Crystal record: SrCaAuAg (F-43m)

The starting structure is a calculated one from the Alexandria database (agm001349720).

Structure relaxed by r2SCAN in our DFT code. Relaxed separately: the hybrid HSE06 (our DFT code).

Computing times, on virtual CPUs of a shared AMD EPYC server
Method | k-points | One run
r2SCAN (our DFT code) | 8×8×8 | 26 s on 1 CPU
r2SCAN+SOC (our DFT code) | 8×8×8 | 56 s on 1 CPU
MS0 (VASP) | 8×8×8 | not given
HISS (our DFT code) | 7×7×7 | 75 s on 4 CPUs
HSE06 (our DFT code) | 7×7×7 | 61 s on 4 CPUs
One run is the wall time to compute the 4-atom cell from scratch, at fixed geometry with those k-points, plus any analysis of its bands, orbitals and charges, which differs between methods.

The plasma energy is the unscreened one, from the bands' slopes on the Fermi surface, which was sampled on a fine grid of its own, and not on the k-mesh. It is not the plasmon's energy, which is shifted by transitions between bands. Among metals that have been measured, Drude fits to optical data mostly come within 10% of such values for simple and noble metals. They are up to about 40% lower for transition metals and their compounds, and lower still for strongly correlated ones. Spin-orbit coupling can matter with Au: in tests on metals with 5d elements, it lowered the plasma energy by 5% typically and 17% at most. The resistivity is only the part that phonons cause in a perfect, ordered crystal, by the Boltzmann equation with harmonic phonons and no thermal expansion. In tests, half of 74 compounds measured 1.1 to 2 times r2SCAN's value, or 1.2 to 2.1 times PBEsol's, in part from their defects. A quarter measured more, carbides often several times as much, and a few about a third less than was computed. Spin-orbit coupling is left out, and can matter with Au: in tests with Ta, W, Re, Ir and Pt, leaving it out put the resistivity 4 to 36% low. HSE06 tends to make a metal's bands too wide and its moments too large, so a GGA is often nearer to measurement.

The crystal is cubic (F-43m). Its primitive cell in POSCAR format:
SrCaAuAg
1.0
0 3.7491 3.7491
3.7491 0 3.7491
3.7491 3.7491 0
Ca Sr Ag Au
1 1 1 1
Direct
0.5 0.5 0.5
0 0 0
0.75 0.75 0.75
0.25 0.25 0.25

At 0 K, r2SCAN finds no imaginary vibration in a supercell of 32 atoms.

Property | r2SCAN | HSE06
Formation energy (eV/atom) | −0.508 | −0.450
Volume per atom (Å³) | 26.35 | 27.43
Resistivity from phonons at 300 K (mean over directions), in μΩ cm | 15.6 | n/a
Drude plasma energy (mean over directions), in eV | 5.77 | n/a

It has no band gap in r2SCAN. It has none in HISS or HSE06 either. LDA in the program GPAW disagrees on the volume per atom, giving 24.24 Å³.